Relaxed structures: BaPdI4O12

One point defect at a time was put into BaPdI4O12: O vacancy (site 4 of 12); O vacancy (site 9 of 12); I vacancy (site 3 of 4). The perfect cell has 36 atoms. Its lattice was held, and the atoms relaxed.

BaPdI4O12 (P1), relaxed in HSE06:
36
Lattice="3.0894 6.8865 -0.0005 3.5638 -4.2382 -7.7137 -5.2746 2.609 -7.6611" pbc="T T T"
O -0.465 -1.148 -12.74
O -1.372 1.692 -12.41
Pd 2.407 4.005 -11.751
O 1.709 -0.708 -11.057
O -1.166 6.159 -11.031
O 2.12 2.264 -10.796
I -2.413 1.371 -10.012
I 3.551 1.391 -10.039
O 2.069 4.93 -10.024
O -1.501 2.796 -9.405
O 4.463 2.816 -9.432
I 0.309 -1.483 -8.864
I -2.565 5.384 -8.838
O -0.302 0.181 -8.576
O -3.311 0.931 -8.513
O 2.653 0.951 -8.539
Ba 6.611 2.624 -7.675
Ba 0.647 2.604 -7.649
O -3.345 4.593 -7.412
O 2.618 4.613 -7.439
O 2.537 -1.767 -7.018
O -0.338 5.1 -6.991
I 3.379 -0.325 -6.351
I 0.505 6.542 -6.325
O 1.817 0.526 -5.866
O -1.465 2.462 -5.866
O 4.499 2.481 -5.892
O -1.058 7.393 -5.84
O 1.935 3.11 -5.052
I 3.633 3.82 -5.076
I -2.331 3.801 -5.05
O 1.028 5.949 -4.723
Pd 1.718 1.377 -4.063
O 1.431 -0.365 -3.108
O 1.38 2.301 -2.336
O 2.099 4.439 -0.889

BaPdI4O12 (P1), relaxed in r2SCAN:
36
Lattice="2.9957 6.8023 0.0146 3.4653 -4.2077 -7.6669 -5.2108 2.6035 -7.6597" pbc="T T T"
O -0.592 -1.075 -12.625
O -1.345 1.769 -12.359
Pd 2.233 3.946 -11.678
O 1.67 -0.764 -11.004
O -1.171 6.043 -10.993
O 1.964 2.164 -10.775
I -2.393 1.316 -10.036
I 3.443 1.312 -10.032
O 1.909 4.794 -9.9
O -1.54 2.776 -9.386
O 4.296 2.772 -9.382
I 0.309 -1.469 -8.828
I -2.532 5.338 -8.817
O -0.33 0.207 -8.595
O 2.538 0.829 -8.53
O -0.302 7.636 -8.519
Ba 3.464 -4.207 -7.665
Ba 0.624 2.6 -7.654
O -3.306 4.609 -7.335
O 2.53 4.604 -7.331
O 2.47 -1.763 -6.94
O -0.371 5.044 -6.93
I 3.32 -0.285 -6.326
I 0.48 6.522 -6.316
O 1.719 0.55 -5.854
O -1.525 2.442 -5.908
O 4.311 2.437 -5.905
O -1.121 7.357 -5.843
O 1.779 3.128 -4.954
I -2.323 3.806 -5.032
I 3.512 3.801 -5.029
O 1.026 5.972 -4.688
Pd 1.608 1.346 -4.022
O 1.339 -0.435 -3.119
O 1.283 2.195 -2.244
O 2.041 4.41 -0.924

BaPdI4O12 (P1), relaxed in r2SCAN+D3(BJ):
36
Lattice="2.9331 6.7351 0.0327 3.368 -4.1753 -7.6061 -5.1434 2.5756 -7.6303" pbc="T T T"
O -0.681 -1.04 -12.497
O -1.326 1.807 -12.272
Pd 2.096 3.891 -11.575
O 1.627 -0.814 -10.935
O -1.162 5.929 -10.931
O 1.853 2.088 -10.709
I -2.368 1.266 -10.009
I 3.355 1.258 -9.98
O 1.799 4.693 -9.772
O -1.561 2.743 -9.335
O 4.162 2.735 -9.307
I 0.293 -1.465 -8.776
I -2.496 5.278 -8.772
O -0.349 0.215 -8.595
O 2.456 0.749 -8.48
O -0.333 7.492 -8.476
Ba 0.602 2.583 -7.627
O -3.266 4.608 -7.256
O 2.457 4.6 -7.228
O 2.401 -1.756 -6.847
O -0.388 4.987 -6.843
I 3.253 -0.26 -6.278
I 0.464 6.483 -6.274
O -1.558 2.416 -5.916
O 4.164 2.408 -5.888
O 1.641 0.563 -5.817
O -1.148 7.306 -5.813
I -2.307 3.783 -5.001
I 3.415 3.776 -4.972
O 1.674 3.128 -4.862
O 1.029 5.975 -4.637
Pd 1.517 1.323 -3.973
O 1.274 -0.479 -3.107
O 1.22 2.125 -2.17
O 2.005 4.383 -0.96
Ba 0.023 0.015 -0.026

A neutral O vacancy (site 4 of 12) in BaPdI4O12 (P1), 36-atom cell, relaxed in HSE06:
35
Lattice="3.0894 6.8865 -0.0005 3.5638 -4.2382 -7.7137 -5.2746 2.609 -7.6611" pbc="T T T"
O -0.546 -1.113 -12.772
O -1.112 1.671 -12.58
Pd 2.381 4.035 -11.808
O 1.577 -0.631 -11.031
O -1.097 6.111 -11.045
O 2.111 2.264 -10.92
I 3.495 1.407 -10.08
O 2.026 4.911 -10.05
I -2.474 1.358 -9.829
O 4.42 2.828 -9.483
O -1.59 2.818 -9.09
I 0.257 -1.493 -8.883
I -2.507 5.336 -8.849
O 2.575 1.004 -8.593
O -0.381 0.155 -8.536
Ba 3.511 -4.18 -7.803
Ba 0.608 2.583 -7.547
O 2.593 4.576 -7.458
O -3.37 4.641 -7.42
O 2.555 -1.793 -7.069
O -0.319 5.157 -7.057
I 3.42 -0.348 -6.411
I 0.539 6.561 -6.34
O 4.588 2.461 -5.933
O -1.006 7.465 -5.922
O 1.849 0.377 -5.754
O -1.521 2.536 -5.811
O 2.022 3.012 -5.072
I 3.699 3.767 -5.09
I -2.434 3.876 -5.037
O 1.057 5.938 -4.757
Pd 1.739 1.325 -3.989
O 1.322 -0.284 -2.86
O 1.393 2.389 -2.345
O 2.343 4.452 -0.907

A neutral O vacancy (site 4 of 12) in BaPdI4O12 (P1), 36-atom cell, relaxed in PBEsol:
35
Lattice="2.9361 6.6772 0.0594 3.4169 -4.1901 -7.4989 -5.2257 2.557 -7.5119" pbc="T T T"
O -0.772 -1.043 -12.37
O -1.186 1.696 -12.188
Pd 2.072 3.856 -11.441
O 1.474 -0.729 -10.69
O -1.116 5.837 -10.719
O 1.836 2.065 -10.626
I 3.332 1.239 -9.856
I -2.519 1.166 -9.637
O 1.777 4.62 -9.636
O 4.179 2.724 -9.207
O -1.77 2.707 -8.816
I -2.505 5.148 -8.655
I 0.278 -1.493 -8.643
O -0.458 0.164 -8.335
O 2.413 0.768 -8.345
Ba 0.554 2.513 -7.38
O 2.462 4.429 -7.073
O -3.361 4.604 -7.101
O -0.432 5.037 -6.945
O 2.43 -1.827 -6.834
I 3.352 -0.335 -6.251
I 0.408 6.495 -6.223
O 4.325 2.272 -5.811
O -1.231 7.305 -5.787
O 1.719 0.421 -5.663
O -1.618 2.44 -5.738
I 3.556 3.662 -4.924
I -2.454 3.844 -4.92
O 1.804 2.994 -4.789
O 0.942 5.851 -4.617
Pd 1.591 1.228 -3.86
O 1.189 -0.465 -2.886
O 1.209 2.127 -2.14
O 2.228 4.346 -0.986
Ba 0.036 0.077 -0.174

A neutral O vacancy (site 4 of 12) in BaPdI4O12 (P1), 36-atom cell, relaxed in r2SCAN:
35
Lattice="2.9957 6.8023 0.0146 3.4653 -4.2077 -7.6669 -5.2108 2.6035 -7.6597" pbc="T T T"
O -0.67 -1.029 -12.657
O -1.135 1.769 -12.5
Pd 2.201 3.99 -11.731
O 1.537 -0.662 -10.958
O -1.055 5.971 -11.019
O 1.961 2.189 -10.88
I 3.402 1.342 -10.076
I -2.5 1.241 -9.852
O 1.881 4.799 -9.926
O 4.288 2.795 -9.451
O -1.758 2.726 -8.965
I 0.274 -1.497 -8.827
I -2.488 5.268 -8.841
O 2.49 0.898 -8.579
O -0.392 0.159 -8.494
Ba 0.578 2.56 -7.528
O 2.528 4.511 -7.35
O -3.327 4.698 -7.326
O 2.493 -1.786 -6.992
O -0.36 5.129 -7.049
I 3.379 -0.306 -6.392
I 0.475 6.578 -6.355
O 4.41 2.403 -5.956
O -1.123 7.428 -5.921
O 1.772 0.452 -5.795
O -1.567 2.52 -5.819
I 3.608 3.74 -5.047
I -2.421 3.89 -5.001
O 1.884 3.049 -4.947
O 1.031 5.971 -4.765
Pd 1.644 1.279 -3.97
O 1.228 -0.417 -2.96
O 1.273 2.219 -2.24
O 2.29 4.416 -1.014
Ba 0.024 0.077 -0.139

A neutral O vacancy (site 4 of 12) in BaPdI4O12 (P1), 36-atom cell, relaxed in r2SCAN+D3(BJ):
35
Lattice="2.9331 6.7351 0.0327 3.368 -4.1753 -7.6061 -5.1434 2.5756 -7.6303" pbc="T T T"
O -0.749 -1 -12.533
O -1.137 1.809 -12.394
Pd 2.071 3.933 -11.625
O -1.049 5.869 -10.96
O 1.496 -0.709 -10.878
O 1.862 2.116 -10.804
I 3.331 1.289 -10.021
I -2.506 1.174 -9.823
O 1.785 4.7 -9.799
O 4.174 2.759 -9.379
O -1.832 2.671 -8.888
I 0.27 -1.492 -8.771
I -2.462 5.197 -8.801
O -0.404 0.169 -8.484
O 2.428 0.817 -8.528
Ba 0.557 2.543 -7.514
O -3.279 4.679 -7.252
O 2.459 4.502 -7.246
O -0.385 5.077 -6.99
O 2.428 -1.778 -6.893
I 3.316 -0.283 -6.334
I 0.45 6.544 -6.33
O 4.261 2.378 -5.934
O -1.16 7.369 -5.887
O 1.698 0.482 -5.771
O -1.577 2.482 -5.81
I 3.508 3.725 -4.996
I -2.393 3.861 -4.968
O 1.776 3.059 -4.858
O 1.037 5.968 -4.74
Pd 1.552 1.262 -3.933
O 1.154 -0.47 -2.978
O 1.196 2.154 -2.173
O 2.246 4.377 -1.041
Ba 0.056 0.079 -0.151

A neutral O vacancy (site 9 of 12) in BaPdI4O12 (P1), 36-atom cell, relaxed in HSE06:
35
Lattice="3.0894 6.8865 -0.0005 3.5638 -4.2382 -7.7137 -5.2746 2.609 -7.6611" pbc="T T T"
O -0.441 -1.119 -12.74
O -1.288 1.716 -12.427
Pd 2.414 4.038 -11.753
O 1.727 -0.676 -11.049
O -1.307 5.885 -10.943
O 2.089 2.303 -10.803
I 3.529 1.417 -10.077
I -2.346 1.351 -10.048
O 2.11 4.946 -10.004
O 4.462 2.829 -9.471
I 0.328 -1.45 -8.83
I -2.602 5.356 -8.843
O 2.665 0.974 -8.558
O -0.271 0.223 -8.54
O -3.223 1.147 -8.412
Ba 6.61 2.638 -7.706
Ba 0.764 2.6 -7.494
O 2.638 4.643 -7.405
O -3.373 4.701 -7.34
O -0.344 5.174 -7.119
O 2.55 -1.797 -6.992
I 3.415 -0.352 -6.367
I 0.47 6.599 -6.378
O 1.855 0.518 -5.9
O 4.468 2.472 -5.871
O -1.436 2.561 -5.888
O -1.097 7.428 -5.858
O 1.889 3.068 -5.012
I 3.598 3.75 -4.968
I -2.326 3.864 -5.034
O 0.937 5.923 -4.784
Pd 1.682 1.273 -4.06
O 1.421 -0.529 -3.283
O 1.345 2.061 -2.24
O 2.094 4.435 -1.051

A neutral O vacancy (site 9 of 12) in BaPdI4O12 (P1), 36-atom cell, relaxed in PBEsol:
35
Lattice="2.9361 6.6772 0.0594 3.4169 -4.1901 -7.4989 -5.2257 2.557 -7.5119" pbc="T T T"
O -0.685 -1.05 -12.355
O -1.336 1.758 -12.058
Pd 2.088 3.856 -11.387
O 1.649 -0.846 -10.788
O -1.367 5.601 -10.652
O 1.793 2.094 -10.509
I -2.345 1.149 -9.897
I 3.347 1.259 -9.848
O 1.812 4.647 -9.589
O 4.15 2.732 -9.114
I 0.316 -1.436 -8.622
I -2.509 5.338 -8.616
O -0.371 0.26 -8.439
O 2.456 0.692 -8.324
O -0.423 7.375 -8.256
Ba 0.704 2.525 -7.359
O 2.474 4.573 -7.022
O -3.365 4.798 -7.046
O 2.415 -1.826 -6.755
O -0.427 4.912 -6.722
I 3.301 -0.32 -6.206
I 0.39 6.469 -6.195
O -1.635 2.434 -5.955
O 4.213 2.32 -5.787
O 1.661 0.505 -5.745
O -1.252 7.27 -5.715
I -2.351 3.804 -4.969
O 1.67 3.024 -4.766
I 3.439 3.658 -4.828
O 0.914 5.965 -4.507
Pd 1.555 1.195 -3.895
O 1.293 -0.64 -3.196
O 1.373 1.838 -2.024
O 1.951 4.432 -1.146
Ba 0.061 0.046 -0.08

A neutral O vacancy (site 9 of 12) in BaPdI4O12 (P1), 36-atom cell, relaxed in r2SCAN:
35
Lattice="2.9957 6.8023 0.0146 3.4653 -4.2077 -7.6669 -5.2108 2.6035 -7.6597" pbc="T T T"
O -0.572 -1.054 -12.634
O -1.265 1.797 -12.376
Pd 2.237 3.974 -11.679
O 1.689 -0.747 -11.014
O -1.321 5.791 -10.922
O 1.931 2.203 -10.772
I -2.312 1.318 -10.063
I 3.421 1.338 -10.066
O 1.942 4.811 -9.881
O 4.292 2.784 -9.409
I 0.322 -1.433 -8.8
I -2.551 5.318 -8.82
O -0.303 0.254 -8.566
O 2.548 0.845 -8.547
O -3.232 1.01 -8.443
Ba 6.445 2.601 -7.662
Ba 0.726 2.598 -7.52
O 2.55 4.644 -7.3
O -3.326 4.691 -7.286
O -0.368 5.095 -7.021
O 2.477 -1.786 -6.913
I 0.454 6.57 -6.356
I 3.346 -0.305 -6.338
O 1.742 0.542 -5.883
O 4.277 2.44 -5.887
O -1.51 2.514 -5.947
O -1.155 7.378 -5.853
I -2.317 3.851 -5.032
O 1.728 3.095 -4.931
I 3.474 3.745 -4.932
O 0.953 5.961 -4.726
Pd 1.574 1.261 -4.023
O 1.345 -0.572 -3.282
O 1.284 1.982 -2.162
O 2.039 4.402 -1.061

A neutral O vacancy (site 9 of 12) in BaPdI4O12 (P1), 36-atom cell, relaxed in r2SCAN+D3(BJ):
35
Lattice="2.9331 6.7351 0.0327 3.368 -4.1753 -7.6061 -5.1434 2.5756 -7.6303" pbc="T T T"
O -0.667 -1.02 -12.514
O -1.257 1.843 -12.284
Pd 2.094 3.921 -11.574
O 1.655 -0.818 -10.973
O -1.319 5.684 -10.865
O 1.815 2.129 -10.699
I -2.299 1.259 -10.027
I 3.332 1.288 -10.011
O 1.823 4.712 -9.752
O 4.146 2.749 -9.311
I 0.302 -1.431 -8.75
I -2.489 5.297 -8.771
O -0.33 0.259 -8.561
O 2.458 0.751 -8.504
O -0.32 7.568 -8.416
Ba 0.698 2.58 -7.511
O 2.481 4.634 -7.198
O -3.279 4.72 -7.219
O -0.374 5.011 -6.874
O 2.408 -1.779 -6.817
I 3.273 -0.279 -6.286
I 0.446 6.525 -6.298
O -1.572 2.481 -5.998
O 4.144 2.411 -5.87
O 1.654 0.551 -5.842
O -1.176 7.322 -5.815
I -2.304 3.821 -5.017
O 1.632 3.096 -4.856
I 3.385 3.722 -4.885
O 0.983 6.002 -4.648
Pd 1.494 1.248 -3.975
O 1.273 -0.593 -3.243
O 1.272 1.932 -2.096
O 1.994 4.395 -1.101
Ba 0.019 0.023 -0.037
